Relaxed structures: Mg2SiO4

In Mg2SiO4, one O atom in 24 (site 1 of 2) was replaced by H, C or Br. All runs used one cell of 42 atoms, in which the atoms and the lattice relaxed.

H substituting for O (site 1 of 2) in Mg2SiO4 (P-3m1), 1 in 24, spin-polarized, relaxed in r2SCAN:
{"group": "R3", "cell": {"a": 10.249, "c": 14.533}, "sites": [["H", "3a", 0, 0, 0.1175], ["Mg", "9b", 0.0018, 0.8338, 0.8286], ["Mg", "9b", 0.0019, 0.3345, 0.6652], ["Mg", "9b", 0.1654, 0.6673, 0.1665], ["Mg", "9b", 0.1668, 0.6676, 0.8388], ["O", "3a", 0, 0, 0.4236], ["O", "3a", 0, 0, 0.7507], ["O", "9b", 0.0004, 0.1459, 0.591], ["O", "9b", 0.0006, 0.528, 0.0731], ["O", "9b", 0.0007, 0.6699, 0.9126], ["O", "9b", 0.0074, 0.5221, 0.7424], ["O", "9b", 0.1466, 0.0007, 0.2641], ["O", "9b", 0.1474, 0.0004, 0.9162], ["O", "9b", 0.1519, 0.8111, 0.7403], ["Si", "3a", 0, 0, 0.3124], ["Si", "3a", 0, 0, 0.6399], ["Si", "3a", 0, 0, 0.9671], ["Si", "9b", 0.001, 0.6739, 0.0241]]}

H substituting for O (site 1 of 2) in Mg2SiO4 (P-3m1), 1 in 24, spin-polarized, relaxed in PBEsol:
{"group": "R3", "cell": {"a": 10.263, "c": 14.557}, "sites": [["H", "3a", 0, 0, 0.1131], ["Mg", "9b", 0.0017, 0.8339, 0.8291], ["Mg", "9b", 0.0024, 0.3347, 0.6652], ["Mg", "9b", 0.1654, 0.6673, 0.1665], ["Mg", "9b", 0.1666, 0.6675, 0.8387], ["O", "3a", 0, 0, 0.424], ["O", "3a", 0, 0, 0.7515], ["O", "9b", 0.0005, 0.6697, 0.912], ["O", "9b", 0.0005, 0.1465, 0.5912], ["O", "9b", 0.0006, 0.5275, 0.073], ["O", "9b", 0.0075, 0.5216, 0.7425], ["O", "9b", 0.1471, 0.0007, 0.2638], ["O", "9b", 0.1479, 0.0003, 0.917], ["O", "9b", 0.1525, 0.8115, 0.7405], ["Si", "3a", 0, 0, 0.3124], ["Si", "3a", 0, 0, 0.6403], ["Si", "3a", 0, 0, 0.9688], ["Si", "9b", 0.001, 0.6739, 0.0239]]}

H substituting for O (site 1 of 2) in Mg2SiO4 (P-3m1), 1 in 24, spin-polarized, relaxed in HISS:
{"group": "R3", "cell": {"a": 10.221, "c": 14.486}, "sites": [["H", "3a", 0, 0, 0.1185], ["Mg", "9b", 0.0019, 0.3346, 0.6652], ["Mg", "9b", 0.0019, 0.8338, 0.8283], ["Mg", "9b", 0.1653, 0.6674, 0.1665], ["Mg", "9b", 0.1669, 0.6676, 0.8389], ["O", "3a", 0, 0, 0.4236], ["O", "3a", 0, 0, 0.7504], ["O", "9b", 0.0004, 0.1452, 0.5913], ["O", "9b", 0.0006, 0.5291, 0.0729], ["O", "9b", 0.0009, 0.6701, 0.9128], ["O", "9b", 0.0077, 0.523, 0.7422], ["O", "9b", 0.1459, 0.0007, 0.2647], ["O", "9b", 0.1465, 0.0004, 0.9162], ["O", "9b", 0.1513, 0.8104, 0.7399], ["Si", "3a", 0, 0, 0.3127], ["Si", "3a", 0, 0, 0.6399], ["Si", "3a", 0, 0, 0.9664], ["Si", "9b", 0.001, 0.6741, 0.024]]}

C substituting for O (site 1 of 2) in Mg2SiO4 (P-3m1), 1 in 24, spin-polarized, relaxed in r2SCAN:
{"group": "R3", "cell": {"a": 10.285, "c": 14.57}, "sites": [["C", "3a", 0, 0, 0.4184], ["Mg", "9b", 0.0006, 0.8331, 0.1618], ["Mg", "9b", 0.0009, 0.8327, 0.834], ["Mg", "9b", 0.001, 0.3339, 0.0002], ["Mg", "9b", 0.1648, 0.6674, 0.1747], ["O", "3a", 0, 0, 0.0844], ["O", "3a", 0, 0, 0.758], ["O", "9b", 0.0002, 0.1467, 0.2495], ["O", "9b", 0.0006, 0.5265, 0.4071], ["O", "9b", 0.0036, 0.6672, 0.9137], ["O", "9b", 0.0038, 0.5218, 0.0765], ["O", "9b", 0.1456, 0.0005, 0.925], ["O", "9b", 0.1457, 0.0005, 0.5986], ["O", "9b", 0.149, 0.8117, 0.0743], ["Si", "3a", 0, 0, 0.2968], ["Si", "3a", 0, 0, 0.647], ["Si", "3a", 0, 0, 0.9738], ["Si", "9b", 0.0008, 0.6723, 0.3584]]}

C substituting for O (site 1 of 2) in Mg2SiO4 (P-3m1), 1 in 24, spin-polarized, relaxed in PBEsol:
{"group": "R3", "cell": {"a": 10.294, "c": 14.612}, "sites": [["C", "3a", 0, 0, 0.4188], ["Mg", "9b", 0.0006, 0.8331, 0.1618], ["Mg", "9b", 0.0008, 0.8326, 0.834], ["Mg", "9b", 0.0015, 0.3343, 0.0001], ["Mg", "9b", 0.1651, 0.6673, 0.1747], ["O", "3a", 0, 0, 0.0849], ["O", "3a", 0, 0, 0.7586], ["O", "9b", 0.0002, 0.1473, 0.2496], ["O", "9b", 0.0007, 0.5263, 0.4069], ["O", "9b", 0.0038, 0.6672, 0.9131], ["O", "9b", 0.0041, 0.5212, 0.0764], ["O", "9b", 0.1462, 0.0005, 0.9251], ["O", "9b", 0.1464, 0.0006, 0.5988], ["O", "9b", 0.1498, 0.8122, 0.0742], ["Si", "3a", 0, 0, 0.2974], ["Si", "3a", 0, 0, 0.6474], ["Si", "3a", 0, 0, 0.974], ["Si", "9b", 0.0009, 0.6727, 0.3581]]}

C substituting for O (site 1 of 2) in Mg2SiO4 (P-3m1), 1 in 24, spin-polarized, relaxed in HISS:
{"group": "R3", "cell": {"a": 10.26, "c": 14.515}, "sites": [["C", "3a", 0, 0, 0.4183], ["Mg", "9b", 0.0006, 0.8331, 0.1617], ["Mg", "9b", 0.0008, 0.3336, 0.0003], ["Mg", "9b", 0.0009, 0.8327, 0.8339], ["Mg", "9b", 0.1645, 0.6674, 0.1749], ["O", "3a", 0, 0, 0.0842], ["O", "3a", 0, 0, 0.7578], ["O", "9b", 0.0003, 0.1458, 0.2497], ["O", "9b", 0.0006, 0.5273, 0.4068], ["O", "9b", 0.0036, 0.6672, 0.9139], ["O", "9b", 0.0038, 0.5227, 0.0762], ["O", "9b", 0.1448, 0.0006, 0.9253], ["O", "9b", 0.1449, 0.0004, 0.5988], ["O", "9b", 0.1482, 0.811, 0.0741], ["Si", "3a", 0, 0, 0.2966], ["Si", "3a", 0, 0, 0.6471], ["Si", "3a", 0, 0, 0.9738], ["Si", "9b", 0.0007, 0.6723, 0.3584]]}

Br substituting for O (site 1 of 2) in Mg2SiO4 (P-3m1), 1 in 24, relaxed in r2SCAN:
{"group": "R3", "cell": {"a": 10.56, "c": 14.825}, "sites": [["Br", "3a", 0, 0, 0.0889], ["Mg", "9b", 0.0066, 0.8374, 0.4996], ["Mg", "9b", 0.0165, 0.338, 0.336], ["Mg", "9b", 0.1486, 0.6693, 0.8531], ["Mg", "9b", 0.1681, 0.6706, 0.489], ["O", "3a", 0, 0, 0.4241], ["O", "3a", 0, 0, 0.7475], ["O", "9b", 0.0014, 0.1431, 0.2661], ["O", "9b", 0.0018, 0.5268, 0.7462], ["O", "9b", 0.0028, 0.146, 0.9083], ["O", "9b", 0.0153, 0.6763, 0.5836], ["O", "9b", 0.1384, 0.805, 0.4047], ["O", "9b", 0.1447, 0.0046, 0.5907], ["O", "9b", 0.1453, 0.8117, 0.7434], ["Si", "3a", 0, 0, 0.3145], ["Si", "3a", 0, 0, 0.6381], ["Si", "3a", 0, 0, 0.9435], ["Si", "9b", 0.0084, 0.6681, 0.6937]]}
